Sn2TiSiO8 (Immm)

This crystal was built from GeSiO4 (Cmmm; itself made from SiO2 by substitution) by replacing Ge by Sn, then replacing 50% of the Si by Ti in an ordered pattern.

How was it computed?
PBE: plane-wave DFT (VASP), gave the structure
HSE06: hybrid DFT (VASP), at the PBE geometry
SevenNet-l3i5: machine-learned potential, relaxed for itself

Computing times, on virtual CPUs of a shared server
Method | k-points | One run
PBE (VASP) | 6×6×6 | 4.1 min on 1 CPU
MS2 (VASP) | 6×6×6 | 3.6 min on 2 CPUs
HSE06 (VASP) | 3×3×3 | 7.1 min on 6 CPUs
SevenNet-l3i5 | n/a | 1.2 s on 1 CPU
One run is the wall time to compute the 12-atom cell from scratch, at fixed geometry with those k-points, plus any analysis of its bands, orbitals and charges, which differs between methods.

Where are the atoms?
data_Sn2TiSiO8
_symmetry_space_group_name_H-M 'Immm'
_symmetry_Int_Tables_number 71
_cell_length_a 6.109
_cell_length_b 6.543
_cell_length_c 6.567
_cell_angle_alpha 90
_cell_angle_beta 90
_cell_angle_gamma 90
loop_
_atom_site_label
_atom_site_fract_x
_atom_site_fract_y
_atom_site_fract_z
O1 0.271 0 0.3213
O2 0.5 0.2077 0
O3 0 0.212 0
Ti1 0 0 0.5
Si1 0 0.5 0
Sn1 0.2507 0 0

Ti has 6 O at 1.91 to 2.03 Å; Si has 6 O at 1.83 to 1.88 Å; Sn has 6 O at 2.04 to 2.11 Å.

What does the calculation predict?
Band gap (eV): PBE gives 1.68, HSE06 gives 3.48
Formation energy (eV/atom): PBE gives −2.143, SevenNet-l3i5 gives −2.139
Volume per atom (Å³): PBE gives 10.94, SevenNet-l3i5 gives 10.93
Bulk modulus (GPa): PBE gives 200, SevenNet-l3i5 gives 198
Harmonic-mean electron mass (m_e): PBE gives 1.279
Harmonic-mean hole mass (m_e): PBE gives 1.63

In PBE the gap is direct in this ordered cell; the valence edge is mainly O p; the conduction edge is mainly Ti d.

What is known of its stability?
At 0 K, PBE finds no imaginary vibration at the zone centre. Its PBE energy of mixing from SnSiO4 and SnTiO4 in the Cmmm structure is +16 meV/atom.